Relaxed structures from a DFT study of interstitial As in InSb (F-43m)

They can include metastable forms and reference structures, such as a clean host or a free molecule. Learned potentials proposed many of the starting structures, and made any amorphous part.

A periodic cell (AsIn64Sb64, charge +1), relaxed in r2SCAN+rVV10:
129
Lattice="-13.0415 0 13.0415 0 13.0415 13.0415 -13.0415 13.0415 0" pbc="T T T"
In -3.246 3.253 0.008
In -9.776 9.768 0.019
In -13.028 13.032 0.014
In -6.495 3.245 3.292
In -9.768 6.511 3.277
In -3.204 6.465 3.327
In -13.026 9.767 3.267
In -6.525 9.768 3.3
In -9.764 13.022 3.279
In -13.017 16.277 3.286
Sb -4.861 4.848 4.94
Sb -8.124 8.117 4.918
Sb -11.389 11.385 4.9
Sb -14.672 14.662 4.894
In -9.75 3.246 6.548
In -6.493 6.488 6.548
In -9.742 9.767 6.518
In -3.252 9.787 6.545
In -13.03 13.032 6.487
In -13.02 19.551 6.545
In -19.51 13.044 6.574
In -16.288 16.249 6.577
Sb -11.303 8.049 8.121
Sb -14.652 11.391 8.106
Sb -11.444 14.707 8.118
Sb -8.101 4.849 8.181
Sb -4.886 8.156 8.158
Sb -8.14 11.41 8.164
Sb -17.841 14.589 8.242
Sb -14.676 17.94 8.159
In -12.976 9.72 9.599
In -9.764 13.122 9.702
In -13.038 3.254 9.797
In -9.716 6.463 9.839
In -6.5 9.785 9.794
In -3.246 13.038 9.797
In -19.506 16.248 9.796
In -13.037 16.338 9.783
In -16.293 19.575 9.792
In -9.769 19.552 9.806
In -13.028 22.815 9.799
In -16.194 12.937 9.887
Sb -11.388 4.854 11.433
Sb -14.644 8.059 11.445
Sb -8.107 8.14 11.427
Sb -17.979 11.398 11.429
Sb -11.324 11.396 11.428
Sb -4.872 11.407 11.426
Sb -21.196 14.667 11.411
Sb -14.653 14.718 11.433
Sb -8.14 14.663 11.42
Sb -17.927 17.94 11.409
Sb -11.395 17.924 11.435
Sb -14.656 21.186 11.428
As -13.822 10.554 12.266
In -6.5 13.038 13.048
In -16.303 16.339 13.048
In -13.001 6.457 13.086
In -16.489 9.728 13.108
In -9.716 9.758 13.07
In -19.601 13.037 13.05
In -12.974 13.229 13.111
In -22.803 16.281 13.069
In -9.743 16.313 13.055
In -6.525 19.536 13.053
In -19.54 19.552 13.066
In -13.028 19.556 13.059
In -16.285 22.815 13.055
Sb -17.971 14.71 14.639
Sb -14.652 4.852 14.701
Sb -11.423 8.178 14.662
Sb -21.183 11.388 14.695
Sb -8.109 11.404 14.691
Sb -24.436 14.652 14.692
Sb -4.881 14.675 14.675
Sb -21.197 17.945 14.683
Sb -14.651 17.924 14.692
Sb -8.126 17.92 14.706
Sb -17.908 21.183 14.688
Sb -11.396 21.177 14.688
Sb -14.654 24.443 14.683
Sb -17.963 8.051 14.78
Sb -14.656 11.398 14.764
Sb -11.302 14.712 14.781
In -9.802 6.545 16.283
In -16.388 13.123 16.321
In -19.577 16.318 16.315
In -13.03 16.311 16.341
In -16.282 19.55 16.317
In -19.541 22.804 16.32
In -16.291 26.077 16.294
In -13.015 9.758 16.37
In -9.718 12.992 16.366
Sb -17.924 11.411 17.946
Sb -21.187 14.67 17.944
Sb -14.667 14.664 17.944
Sb -24.445 17.944 17.929
Sb -17.927 17.931 17.941
Sb -21.198 21.187 17.928
Sb -14.651 21.18 17.942
Sb -17.929 24.465 17.93
Sb -14.659 8.142 17.98
Sb -11.393 11.405 17.976
Sb -8.106 14.661 17.979
Sb -11.38 17.919 17.959
In -16.304 22.821 19.525
In -13.038 13.039 19.584
In -19.555 13.051 19.574
In -22.815 16.32 19.553
In -16.305 16.302 19.575
In -13.033 19.534 19.561
In -19.58 19.55 19.552
In -22.805 22.805 19.585
Sb -14.658 11.407 21.213
Sb -17.918 14.664 21.209
Sb -11.413 14.677 21.201
Sb -21.188 17.928 21.207
Sb -14.667 17.932 21.21
Sb -24.437 21.183 21.217
Sb -17.97 21.231 21.155
Sb -21.195 24.466 21.197
In -16.381 19.565 22.749
In -9.792 13.037 22.832
In -19.551 16.3 22.824
In -19.599 22.822 22.822
Sb -14.659 14.667 24.469
Sb -17.917 17.932 24.462
Sb -21.183 21.182 24.476
Sb -24.441 24.443 24.471

A periodic cell (AsIn64Sb64, charge +1), relaxed in r2SCAN+rVV10:
129
Lattice="-13.0415 0 13.0415 0 13.0415 13.0415 -13.0415 13.0415 0" pbc="T T T"
In -3.308 6.476 3.219
In -6.545 9.765 3.249
In -9.828 12.995 3.213
In -0.009 3.255 3.254
Sb -4.934 4.858 4.859
Sb -8.182 8.131 4.861
Sb -11.45 11.374 4.854
Sb -14.693 14.66 4.861
In -3.303 3.226 6.481
In -6.558 6.493 6.486
In -0.09 6.472 6.462
In -9.817 9.755 6.487
In -3.302 9.754 6.491
In -13.09 12.996 6.476
In -6.557 13.017 6.494
In -9.854 16.211 6.451
Sb -8.182 4.867 8.121
Sb -11.442 8.129 8.122
Sb -4.931 8.127 8.116
Sb -14.694 11.395 8.145
Sb -8.187 11.386 8.115
Sb -11.463 14.614 8.113
Sb -17.949 14.662 8.146
Sb -14.733 17.902 8.117
In -9.818 6.491 9.746
In -3.3 6.508 9.746
In -6.562 9.753 9.741
In -9.807 13.017 9.745
In -13.124 16.23 9.711
In -6.544 3.259 9.757
In -13.053 9.763 9.76
In -0.043 9.845 9.841
In -16.352 12.996 9.774
In -3.302 13.018 9.75
In -6.474 16.292 9.832
In -9.874 19.491 9.927
Sb -18.015 11.327 11.328
Sb -11.447 4.857 11.37
Sb -14.686 8.149 11.399
Sb -8.187 8.125 11.372
Sb -11.429 11.402 11.389
Sb -4.932 11.383 11.371
Sb -14.721 14.631 11.393
Sb -21.199 14.664 11.393
Sb -8.185 14.658 11.376
Sb -11.534 17.821 11.422
Sb -17.952 17.923 11.39
Sb -14.706 21.174 11.38
In -9.823 3.226 13
In -13.084 6.476 12.999
In -6.555 6.507 13.001
In -16.345 9.779 12.999
In -9.809 9.753 13.002
In -3.293 9.775 13.009
In -19.573 12.996 12.989
In -13.058 13.028 13.015
In -6.551 13.018 13.003
In -0.036 13.034 13.029
In -16.33 16.288 13.015
In -9.796 16.276 13.028
In -3.275 16.26 13.03
In -13.089 19.546 13.025
In -6.532 19.553 13.055
In -9.797 22.801 13.054
Sb -11.457 8.123 14.609
Sb -21.202 11.395 14.649
Sb -14.715 11.408 14.627
Sb -8.184 11.383 14.639
Sb -17.955 14.631 14.622
Sb -4.928 14.641 14.642
Sb -11.439 14.66 14.646
Sb -21.227 17.901 14.609
Sb -14.698 17.904 14.646
Sb -17.962 21.173 14.636
Sb -11.444 21.161 14.647
Sb -14.701 24.43 14.645
Sb -14.695 4.857 14.652
Sb -17.948 8.151 14.658
Sb -24.486 14.659 14.652
Sb -8.177 17.913 14.652
In -9.839 6.472 16.212
In -13.123 9.716 16.223
In -19.636 16.229 16.221
In -6.458 9.844 16.259
In -16.328 13.029 16.281
In -9.803 13.03 16.258
In -3.274 13.035 16.268
In -13.064 16.287 16.281
In -6.561 16.267 16.273
In -16.318 19.546 16.255
In -9.811 19.538 16.278
In -13.079 22.786 16.269
Sb -11.529 11.426 17.814
Sb -17.922 17.82 17.809
Sb -21.227 21.154 17.811
Sb -14.737 8.121 17.887
Sb -17.955 11.403 17.912
Sb -21.234 14.613 17.882
Sb -8.183 14.641 17.909
Sb -14.699 14.66 17.904
Sb -24.468 17.931 17.917
Sb -11.432 17.91 17.912
Sb -14.701 21.162 17.905
Sb -17.915 24.466 17.949
In -9.858 9.939 19.484
In -13.087 13.03 19.539
In -16.318 16.274 19.548
In -9.808 16.273 19.537
In -19.415 19.491 19.47
In -13.067 19.537 19.534
In -6.53 13.053 19.551
In -16.294 22.802 19.553
As -22.077 20.309 20.308
Sb -21.247 17.81 21.136
Sb -14.706 11.384 21.159
Sb -11.441 14.643 21.162
Sb -17.972 14.658 21.161
Sb -14.695 17.913 21.168
Sb -24.574 21.154 21.157
Sb -17.921 21.159 21.162
Sb -21.221 24.476 21.166
In -19.662 22.723 22.732
In -9.797 13.055 22.813
In -13.076 16.267 22.787
In -16.292 19.554 22.812
Sb -14.706 14.639 24.417
Sb -17.916 17.951 24.471
Sb -21.229 21.155 24.473
Sb -24.438 24.466 24.47

A periodic cell (AsIn27Sb27, charge +1), relaxed in r2SCAN+rVV10:
55
Lattice="9.7811 0 -9.7811 0 9.7811 -9.7811 9.7811 9.7811 0" pbc="T T T"
Sb 14.532 14.53 -17.855
Sb 17.531 17.868 -17.85
Sb 11.426 11.479 -17.847
In 19.503 16.357 -16.392
Sb 14.833 17.828 -14.792
Sb 11.362 8.161 -14.731
Sb 14.601 11.452 -14.713
Sb 18.022 14.589 -14.672
Sb 8.12 11.45 -14.634
Sb 11.328 14.727 -14.62
In 3.566 9.819 -13.258
In 6.625 6.458 -13.052
In 12.941 6.499 -13.083
In 9.774 9.786 -13.066
In 16.149 9.802 -13.095
In 12.99 13.071 -13.065
Sb 11.934 17.75 -11.721
Sb 14.799 14.542 -11.47
Sb 11.374 4.849 -11.404
Sb 8.177 8.142 -11.425
Sb 14.547 8.126 -11.444
Sb 17.84 11.29 -11.354
Sb 4.946 11.422 -11.417
Sb 11.37 11.438 -11.438
Sb 8.113 14.749 -11.334
In 0.915 9.686 -9.964
In 3.473 6.39 -9.793
In 9.759 6.492 -9.775
In 6.563 9.777 -9.795
In 12.949 9.757 -9.816
In 9.754 13.051 -9.793
In 6.506 3.184 -9.688
In 16.008 6.385 -9.75
Sb 4.937 8.15 -8.166
Sb 14.493 11.455 -8.168
Sb 11.38 14.749 -8.233
Sb 8.104 4.9 -8.144
Sb 11.383 8.118 -8.15
Sb 8.156 11.416 -8.15
In 6.402 0.202 -6.508
In 9.703 3.32 -6.471
In 3.158 3.36 -6.521
In 6.516 6.535 -6.474
In 12.987 6.501 -6.494
In 3.283 9.747 -6.54
In 9.771 9.767 -6.537
In 6.541 13.03 -6.504
Sb 4.857 4.901 -4.886
Sb 8.12 8.205 -4.866
Sb 11.463 11.343 -4.92
In 6.532 3.347 -3.226
In 9.732 6.65 -3.154
In 9.855 12.896 -3.229
As 8.407 8.732 -0.752
In 3.235 3.203 -0.043

A periodic cell (AsIn27Sb27, atomic moments summing to 0.5 μB), relaxed in r2SCAN+rVV10:
55
Lattice="9.7811 0 -9.7811 0 9.7811 -9.7811 9.7811 9.7811 0" pbc="T T T"
In 16.317 16.279 -19.483
Sb 11.489 11.37 -17.923
Sb 14.705 14.613 -17.899
Sb 17.965 17.928 -17.909
In 6.543 9.768 -16.28
In 9.86 13.009 -16.306
In 13.061 16.24 -16.286
Sb 11.455 8.145 -14.682
Sb 8.201 11.39 -14.679
Sb 17.961 14.653 -14.674
Sb 14.697 17.89 -14.679
Sb 14.713 11.404 -14.615
Sb 11.456 14.622 -14.64
In 13.069 13.021 -13.059
In 13.063 19.51 -13.051
In 6.551 6.494 -13.032
In 9.826 9.764 -13.035
In 6.539 12.968 -13.044
In 16.277 9.75 -12.783
Sb 8.085 14.715 -11.461
Sb 11.356 17.915 -11.47
Sb 11.451 4.866 -11.396
Sb 8.197 8.121 -11.417
Sb 4.917 11.344 -11.41
Sb 11.446 11.415 -11.427
Sb 17.99 11.413 -11.369
Sb 14.682 14.649 -11.425
Sb 14.642 8.073 -11.325
In 9.798 13.112 -9.9
In 9.813 6.496 -9.773
In 6.573 9.739 -9.771
In 0.047 9.769 -9.752
In 13.059 9.783 -9.787
In 3.313 13.007 -9.787
In 16.278 12.989 -9.807
In 13.02 16.293 -9.842
Sb 8.221 11.464 -8.251
Sb 8.195 4.761 -8.232
Sb 4.915 8.075 -8.186
Sb 11.492 8.12 -8.181
Sb 11.416 14.666 -8.186
Sb 14.686 11.382 -8.14
In 6.545 6.333 -6.56
In 9.899 9.841 -6.622
In 13.042 13.035 -6.553
In 0.039 6.504 -6.512
In 3.352 9.759 -6.509
In 6.573 12.986 -6.509
As 9.108 7.183 -5.764
Sb 7.186 9.106 -5.57
Sb 4.897 4.839 -4.86
Sb 11.441 11.402 -4.867
In 3.269 6.505 -3.264
In 9.714 6.517 -3.321
In 0.025 3.261 -3.249

A periodic cell (AsIn27Sb27, net moment 1 μB), relaxed in HSE06:
55
Lattice="9.7811 0 -9.7811 0 9.7811 -9.7811 9.7811 9.7811 0" pbc="T T T"
In 16.248 16.279 -19.481
Sb 11.357 11.348 -17.962
Sb 14.581 14.599 -17.93
Sb 17.865 17.938 -17.869
In 13 9.788 -16.281
In 9.78 13.009 -16.331
In 16.255 13.059 -16.251
In 19.467 16.287 -16.235
Sb 15.601 17.313 -15.603
Sb 11.373 8.136 -14.66
Sb 14.647 11.383 -14.641
Sb 8.178 11.486 -14.6
Sb 11.341 14.599 -14.648
Sb 17.918 14.604 -14.57
As 13.658 17.247 -13.666
In 13.004 6.536 -13.004
In 9.759 9.757 -13.023
In 16.289 9.785 -12.996
In 13.023 13.02 -13.019
In 9.771 16.279 -13
In 6.487 6.463 -12.91
Sb 11.393 4.86 -11.398
Sb 14.662 8.136 -11.375
Sb 8.124 8.154 -11.373
Sb 17.965 11.345 -11.351
Sb 4.925 11.415 -11.406
Sb 11.375 11.398 -11.389
Sb 11.438 17.9 -11.416
Sb 14.641 14.593 -11.325
Sb 8.134 14.698 -11.338
In 6.558 3.226 -9.771
In 9.759 6.475 -9.762
In 13.018 9.761 -9.774
In 3.221 12.968 -9.792
In 9.769 19.397 -9.764
In 6.498 9.772 -9.728
In 9.753 13.02 -9.747
In 13.013 16.276 -9.741
Sb 14.576 11.502 -8.191
Sb 8.121 4.883 -8.115
Sb 4.854 8.143 -8.12
Sb 11.368 8.161 -8.136
Sb 8.108 11.422 -8.106
Sb 11.327 14.705 -8.122
In 6.508 0.305 -6.537
In 3.216 3.348 -6.513
In 6.506 6.542 -6.487
In 12.921 6.473 -6.51
In 9.736 9.775 -6.494
Sb 4.866 4.919 -4.858
Sb 11.403 11.425 -4.924
Sb 8.14 8.144 -4.841
In 3.257 0.113 -3.266
In 6.522 3.331 -3.218
In 9.785 12.968 -3.223

A periodic cell (AsIn27Sb27, charge -2, net moment 1 μB), relaxed in HSE06:
55
Lattice="9.7811 0 -9.7811 0 9.7811 -9.7811 9.7811 9.7811 0" pbc="T T T"
In 16.278 16.259 -19.537
Sb 18.093 17.801 -18.02
Sb 11.393 11.362 -17.949
Sb 14.676 14.638 -17.858
In 13.168 16.175 -15.994
In 7.028 9.24 -15.897
Sb 11.378 8.134 -14.657
Sb 11.296 14.516 -14.664
Sb 17.935 14.675 -14.711
Sb 8.216 11.43 -14.646
Sb 14.623 11.395 -14.629
In 6.875 7.253 -13.794
As 14.103 16.802 -13.442
In 19.505 13.034 -13.061
In 13.027 6.514 -13.016
In 9.727 16.208 -13.041
In 13.103 19.383 -12.999
In 9.849 9.845 -12.948
In 12.993 13.031 -12.935
Sb 14.657 14.808 -11.564
Sb 11.373 4.87 -11.409
Sb 14.654 8.142 -11.363
Sb 8.165 8.171 -11.436
Sb 4.862 11.366 -11.399
Sb 17.859 11.446 -11.417
Sb 8.11 14.585 -11.378
Sb 11.314 17.871 -11.398
Sb 11.483 11.359 -11.272
In 16.066 13.045 -9.884
In 13.019 3.259 -9.761
In 9.744 6.509 -9.764
In 6.501 9.731 -9.775
In 12.976 16.193 -9.821
In 9.757 12.972 -9.73
In 13.106 9.759 -9.582
Sb 8.059 4.828 -8.247
Sb 4.829 8.083 -8.181
Sb 11.444 7.993 -8.065
Sb 8.145 11.31 -8.104
Sb 11.493 14.518 -8.125
Sb 14.897 11.286 -7.992
In 9.712 3.235 -6.618
In 6.497 6.465 -6.552
In 9.89 16.159 -6.552
In 3.258 9.741 -6.508
In 9.834 9.701 -6.484
In 13.098 12.856 -6.493
In 6.532 12.969 -6.492
Sb 14.043 9.172 -5.943
Sb 4.85 4.857 -4.89
Sb 8.116 8.089 -4.895
Sb 11.393 11.353 -4.785
In 6.482 3.21 -3.271
In 6.51 9.743 -3.256
In 9.742 9.8 -0.069

A periodic cell (AsIn27Sb27, charge +1), relaxed in DD-RSH-CAM:
55
Lattice="9.7811 0 -9.7811 0 9.7811 -9.7811 9.7811 9.7811 0" pbc="T T T"
In 9.763 9.841 -19.477
Sb 14.658 14.673 -17.957
Sb 17.911 17.907 -17.955
Sb 11.444 11.432 -17.899
In 13.029 9.758 -16.278
In 9.814 13.056 -16.275
Sb 17.946 14.538 -14.791
Sb 11.389 8.118 -14.692
Sb 14.666 11.387 -14.682
Sb 11.425 14.691 -14.658
Sb 14.683 17.905 -14.716
Sb 8.189 11.436 -14.642
In 6.723 6.448 -13.107
In 9.805 9.759 -13.053
In 13.001 12.988 -13.082
In 16.285 9.771 -13.041
In 19.549 13.032 -13.021
As 13.881 17.122 -12.205
Sb 4.853 11.457 -11.454
Sb 14.636 14.603 -11.45
Sb 11.397 4.889 -11.426
Sb 8.193 8.126 -11.427
Sb 14.645 8.14 -11.436
Sb 11.402 11.387 -11.418
Sb 17.919 11.394 -11.407
Sb 8.125 14.672 -11.421
Sb 11.371 17.9 -11.411
In 6.359 9.639 -9.93
In 13.024 3.276 -9.794
In 9.812 6.525 -9.769
In 13.039 9.767 -9.796
In 9.685 12.953 -9.834
In 6.596 3.276 -9.717
In 3.187 6.437 -9.584
Sb 8.013 11.294 -8.288
Sb 14.678 11.398 -8.174
Sb 8.193 4.926 -8.11
Sb 4.862 8.114 -8.108
Sb 11.42 8.165 -8.146
Sb 11.285 14.54 -8.129
In 9.687 9.76 -6.611
In 6.467 12.954 -6.619
In 6.613 0.068 -6.547
In 6.532 6.524 -6.492
In 13.033 6.502 -6.54
In 13.062 13.029 -6.539
In 9.759 16.281 -6.534
Sb 11.287 11.455 -5.015
Sb 4.876 4.886 -4.909
Sb 8.15 8.164 -4.879
In 3.173 0.186 -3.352
In 6.513 3.279 -3.281
In 3.245 6.503 -3.281
In 9.755 6.496 -3.272
In 6.488 6.516 -0.029

A periodic cell (AsIn27Sb27, net moment 1 μB), relaxed in DD-RSH-CAM:
55
Lattice="9.7811 0 -9.7811 0 9.7811 -9.7811 9.7811 9.7811 0" pbc="T T T"
In 16.247 16.279 -19.476
Sb 11.355 11.345 -17.966
Sb 14.577 14.599 -17.929
Sb 17.859 17.943 -17.862
In 12.999 9.789 -16.282
In 16.254 13.063 -16.25
In 19.462 16.287 -16.233
Sb 15.604 17.304 -15.606
Sb 11.373 8.135 -14.664
Sb 14.648 11.383 -14.642
Sb 8.181 11.488 -14.596
Sb 11.339 14.598 -14.648
Sb 17.917 14.605 -14.565
As 13.655 17.233 -13.664
In 13.004 6.537 -13.003
In 9.761 9.754 -13.023
In 16.29 9.787 -12.995
In 13.025 13.02 -13.02
In 9.773 16.28 -12.999
In 6.486 6.466 -12.908
Sb 11.393 4.86 -11.398
Sb 14.665 8.134 -11.376
Sb 8.125 8.155 -11.372
Sb 4.93 11.414 -11.407
Sb 11.376 11.398 -11.39
Sb 11.447 17.903 -11.423
Sb 17.97 11.342 -11.349
Sb 14.641 14.591 -11.322
Sb 8.135 14.7 -11.335
In 6.561 3.223 -9.771
In 9.758 6.475 -9.762
In 13.018 9.759 -9.777
In 3.221 12.965 -9.795
In 9.77 19.389 -9.765
In 6.499 9.771 -9.726
In 9.753 13.018 -9.747
In 13.012 16.277 -9.741
Sb 14.57 11.506 -8.194
Sb 8.12 4.884 -8.114
Sb 4.852 8.143 -8.119
Sb 11.366 8.163 -8.138
Sb 8.106 11.425 -8.104
Sb 11.322 14.708 -8.123
In 9.78 3.226 -6.552
In 6.501 0.311 -6.531
In 3.215 3.353 -6.513
In 6.506 6.544 -6.486
In 12.918 6.477 -6.511
In 9.733 9.775 -6.494
Sb 4.866 4.921 -4.857
Sb 11.406 11.424 -4.929
Sb 8.141 8.144 -4.838
In 3.269 0.111 -3.278
In 6.523 3.334 -3.217
In 9.787 12.965 -3.223

A periodic cell (AsIn27Sb27, charge -3), relaxed in DD-RSH-CAM:
55
Lattice="9.7811 0 -9.7811 0 9.7811 -9.7811 9.7811 9.7811 0" pbc="T T T"
Sb 18.057 17.832 -18.043
Sb 11.381 11.378 -17.944
Sb 14.688 14.69 -17.818
In 13 9.736 -16.277
In 13.252 16.37 -15.977
In 7.11 9.046 -15.734
Sb 8.174 11.416 -14.675
Sb 11.342 14.601 -14.726
Sb 11.316 8.138 -14.647
Sb 14.601 11.392 -14.626
Sb 17.965 14.561 -14.65
In 6.996 7.152 -13.74
As 14.189 16.803 -13.408
In 12.996 6.503 -13.043
In 3.478 9.597 -13.017
In 12.959 13.064 -12.965
In 9.745 16.213 -13.048
In 9.781 9.856 -12.928
Sb 14.633 14.829 -11.563
Sb 11.35 17.914 -11.452
Sb 11.354 4.851 -11.418
Sb 14.615 8.136 -11.378
Sb 8.152 8.153 -11.369
Sb 17.857 11.418 -11.414
Sb 8.104 14.587 -11.404
Sb 4.867 11.414 -11.347
Sb 11.457 11.375 -11.303
In 16.063 13.051 -9.921
In 12.928 16.205 -9.826
In 6.493 16.264 -9.779
In 13.019 3.315 -9.711
In 9.739 6.494 -9.748
In 6.488 9.736 -9.743
In 9.747 12.982 -9.735
In 13.064 9.778 -9.605
Sb 8.047 4.806 -8.245
Sb 4.798 8.081 -8.171
Sb 11.459 7.961 -8.098
Sb 8.157 11.304 -8.091
Sb 14.866 11.306 -8.057
Sb 11.437 14.562 -8.111
In 9.713 3.247 -6.579
In 6.474 6.447 -6.559
In 13.057 12.845 -6.566
In 9.855 9.659 -6.501
In 6.525 12.96 -6.488
In 9.79 16.171 -6.534
Sb 14.162 9.353 -5.958
Sb 4.808 4.832 -4.919
Sb 8.104 8.076 -4.907
Sb 11.453 11.273 -4.806
In 6.468 3.208 -3.292
In 6.493 9.729 -3.261
In 9.787 12.917 -3.285
In 9.763 9.783 -0.08

A periodic cell (AsIn27Sb27, charge -1), relaxed in DD-RSH-CAM:
55
Lattice="9.7811 0 -9.7811 0 9.7811 -9.7811 9.7811 9.7811 0" pbc="T T T"
In 16.24 16.222 -19.524
Sb 14.57 14.49 -18.052
Sb 11.316 11.332 -17.981
Sb 17.746 17.898 -17.817
In 13 9.78 -16.327
In 9.883 13.074 -16.273
In 16.256 13.091 -16.255
In 19.366 16.259 -16.184
Sb 15.53 17.302 -15.539
Sb 11.356 8.127 -14.705
Sb 14.641 11.376 -14.672
Sb 8.186 11.513 -14.652
Sb 11.492 14.73 -14.689
Sb 17.783 14.665 -14.465
As 13.629 17.227 -13.448
In 9.759 9.779 -13.073
In 12.988 6.543 -13.023
In 16.28 9.796 -12.999
In 13.052 13.046 -13.037
In 9.87 16.341 -13.007
In 6.318 6.598 -12.748
Sb 11.365 4.839 -11.448
Sb 14.654 8.128 -11.385
Sb 8.168 8.181 -11.376
Sb 4.99 11.448 -11.424
Sb 11.373 11.418 -11.432
Sb 8.199 14.728 -11.381
Sb 11.491 17.936 -11.359
Sb 18.001 11.306 -11.347
Sb 14.67 14.495 -11.234
In 9.761 6.458 -9.783
In 12.996 9.772 -9.8
In 9.752 13.014 -9.756
In 6.618 3.147 -9.71
In 6.527 9.782 -9.732
In 13.002 16.208 -9.733
In 9.707 19.304 -9.704
Sb 4.858 8.129 -8.159
Sb 11.349 8.164 -8.169
Sb 14.548 11.496 -8.179
Sb 8.156 4.87 -8.097
Sb 8.121 11.431 -8.086
Sb 11.269 14.714 -8.085
In 13.068 6.515 -6.685
In 6.406 0.286 -6.463
In 3.188 3.355 -6.511
In 6.522 6.555 -6.507
In 9.754 9.775 -6.482
Sb 4.867 4.934 -4.878
Sb 11.435 11.401 -4.895
Sb 8.15 8.143 -4.832
In 3.373 0.114 -3.273
In 9.731 12.964 -3.293
In 6.565 3.373 -3.245
In 3.166 3.115 -0.095

A periodic cell (AsIn27Sb27, charge -2, net moment 1 μB), relaxed in DD-RSH-CAM:
55
Lattice="9.7811 0 -9.7811 0 9.7811 -9.7811 9.7811 9.7811 0" pbc="T T T"
In 16.274 16.261 -19.539
Sb 18.096 17.8 -18.026
Sb 11.397 11.361 -17.949
Sb 14.676 14.639 -17.857
In 13.168 16.174 -15.992
In 7.027 9.242 -15.902
Sb 11.372 8.136 -14.657
Sb 11.295 14.51 -14.666
Sb 17.928 14.674 -14.704
Sb 8.215 11.435 -14.649
Sb 14.621 11.398 -14.625
In 6.866 7.252 -13.791
As 14.09 16.806 -13.44
In 19.505 13.033 -13.06
In 13.026 6.517 -13.017
In 9.727 16.207 -13.043
In 13.103 19.386 -12.995
In 9.845 9.847 -12.944
In 12.998 13.038 -12.929
Sb 14.681 14.822 -11.577
Sb 11.373 4.87 -11.41
Sb 14.65 8.147 -11.361
Sb 8.16 8.165 -11.434
Sb 4.862 11.369 -11.396
Sb 17.853 11.451 -11.416
Sb 8.109 14.585 -11.378
Sb 11.313 17.87 -11.398
Sb 11.49 11.357 -11.266
In 16.059 13.046 -9.889
In 13.019 3.262 -9.76
In 9.743 6.507 -9.763
In 6.5 9.73 -9.774
In 12.98 16.188 -9.828
In 9.757 12.972 -9.73
In 13.113 9.761 -9.57
Sb 8.051 4.825 -8.254
Sb 4.827 8.08 -8.183
Sb 11.45 7.984 -8.064
Sb 8.147 11.307 -8.103
Sb 11.5 14.513 -8.124
Sb 14.921 11.281 -7.986
In 9.709 3.235 -6.627
In 6.497 6.464 -6.553
In 9.889 16.155 -6.552
In 3.26 9.739 -6.506
In 9.841 9.698 -6.484
In 13.105 12.845 -6.494
In 6.531 12.967 -6.492
Sb 14.032 9.18 -5.946
Sb 4.846 4.858 -4.893
Sb 8.116 8.09 -4.896
Sb 11.396 11.35 -4.781
In 6.478 3.212 -3.273
In 6.509 9.743 -3.256
In 9.741 9.806 -0.072

A periodic cell (AsIn27Sb27, charge +1), relaxed in HSE06:
55
Lattice="9.7811 0 -9.7811 0 9.7811 -9.7811 9.7811 9.7811 0" pbc="T T T"
Sb 14.66 14.672 -17.954
Sb 11.437 11.43 -17.903
Sb 17.917 17.911 -17.948
In 13.027 9.759 -16.281
In 9.815 13.058 -16.274
Sb 17.942 14.551 -14.786
Sb 11.389 8.117 -14.689
Sb 14.661 11.387 -14.68
Sb 11.425 14.69 -14.658
Sb 14.668 17.901 -14.72
Sb 8.187 11.432 -14.649
In 6.721 6.452 -13.111
In 9.802 9.762 -13.051
In 13.004 12.996 -13.079
In 16.287 9.773 -13.041
In 19.549 13.035 -13.034
As 13.856 17.097 -12.23
Sb 11.395 4.883 -11.427
Sb 8.193 8.122 -11.429
Sb 14.649 8.14 -11.434
Sb 11.406 11.388 -11.419
Sb 17.923 11.401 -11.413
Sb 4.86 11.452 -11.446
Sb 14.639 14.606 -11.446
Sb 8.127 14.671 -11.421
Sb 11.365 17.897 -11.422
In 6.378 9.649 -9.917
In 13.026 3.276 -9.79
In 9.81 6.521 -9.771
In 13.041 9.77 -9.795
In 9.691 12.956 -9.833
In 9.759 0.06 -9.701
In 6.594 3.269 -9.716
In 3.185 6.444 -9.585
Sb 8.028 11.305 -8.273
Sb 11.418 8.16 -8.153
Sb 14.673 11.403 -8.167
Sb 8.19 4.918 -8.113
Sb 4.865 8.115 -8.109
Sb 11.293 14.55 -8.137
In 9.694 9.758 -6.605
In 6.468 12.958 -6.611
In 6.607 0.067 -6.548
In 6.53 6.519 -6.494
In 13.026 6.499 -6.546
In 13.052 13.033 -6.538
In 9.763 16.281 -6.533
Sb 11.299 11.444 -5.006
Sb 4.875 4.882 -4.907
Sb 8.145 8.159 -4.883
In 3.18 0.189 -3.344
In 6.516 3.276 -3.279
In 3.244 6.503 -3.277
In 9.752 6.495 -3.278
In 6.493 6.518 -0.025

A periodic cell (AsIn27Sb27, atomic moments summing to 0.5 μB), relaxed in HSE06:
55
Lattice="9.7811 0 -9.7811 0 9.7811 -9.7811 9.7811 9.7811 0" pbc="T T T"
In 16.25 16.279 -19.485
Sb 11.361 11.355 -17.951
Sb 14.588 14.596 -17.93
Sb 17.879 17.933 -17.881
In 13.001 9.782 -16.28
In 16.258 13.049 -16.253
In 19.479 16.284 -16.242
Sb 15.582 17.344 -15.583
Sb 11.373 8.134 -14.657
Sb 14.646 11.381 -14.64
Sb 8.176 11.483 -14.6
Sb 11.341 14.599 -14.645
Sb 17.926 14.6 -14.582
As 13.676 17.275 -13.673
In 13.006 6.531 -13.004
In 9.76 9.759 -13.022
In 16.288 9.78 -12.995
In 13.019 13.014 -13.017
In 9.769 16.28 -13.001
In 6.507 6.446 -12.914
Sb 11.392 4.863 -11.394
Sb 14.658 8.134 -11.373
Sb 8.124 8.154 -11.376
Sb 4.915 11.417 -11.401
Sb 11.373 11.398 -11.382
Sb 17.954 11.356 -11.359
Sb 11.419 17.903 -11.405
Sb 14.639 14.597 -11.334
Sb 8.129 14.691 -11.346
In 6.545 3.228 -9.771
In 9.761 6.483 -9.76
In 13.017 9.762 -9.769
In 3.22 12.974 -9.787
In 9.765 19.424 -9.763
In 6.493 9.771 -9.734
In 9.75 13.023 -9.746
In 13.013 16.28 -9.749
Sb 14.582 11.495 -8.184
Sb 8.124 4.881 -8.123
Sb 4.854 8.139 -8.122
Sb 11.374 8.159 -8.127
Sb 8.11 11.415 -8.11
Sb 11.341 14.696 -8.124
In 6.542 0.299 -6.563
In 9.775 3.23 -6.543
In 3.22 3.339 -6.508
In 6.508 6.537 -6.492
In 12.921 6.455 -6.515
In 9.737 9.773 -6.49
Sb 4.869 4.919 -4.86
Sb 11.397 11.427 -4.919
Sb 8.136 8.14 -4.843
In 3.224 0.12 -3.237
In 6.515 3.322 -3.22
In 9.784 12.975 -3.222
